Relaxed structures: ZrMoS4

In ZrMoS4, one Mo atom in 4 was replaced by W or Bi. All runs used one cell of 24 atoms, in which the atoms and the lattice relaxed.

W substituting for Mo in ZrMoS4 (P-6m2), 1 in 4, relaxed in rev-vdW-DF2 (VASP):
{"group": "P-6m2", "cell": {"a": 6.709, "c": 12.251}, "sites": [["Mo", "3j", 0.0015, 0.5007, 0], ["S", "2g", 0, 0, 0.3667], ["S", "2h", "1/3", "2/3", 0.1234], ["S", "6n", 0, 0.5, 0.3667], ["S", "6n", 0.332, 0.166, 0.1233], ["W", "1a", 0, 0, 0], ["Zr", "1d", "1/3", "2/3", 0.5], ["Zr", "3k", 0.3333, 0.1667, 0.5]]}

Bi substituting for Mo in ZrMoS4 (P-6m2), 1 in 4, relaxed in rev-vdW-DF2 (VASP):
{"group": "P-6m2", "cell": {"a": 6.946, "c": 12.099}, "sites": [["Bi", "1a", 0, 0, 0], ["Mo", "3j", 0.5065, 0.0129, 0], ["S", "2g", 0, 0, 0.3677], ["S", "2h", "1/3", "2/3", 0.1195], ["S", "6n", 0.0003, 0.5002, 0.3682], ["S", "6n", 0.3689, 0.1844, 0.1288], ["Zr", "1d", "1/3", "2/3", 0.5], ["Zr", "3k", 0.3336, 0.1668, 0.5]]}
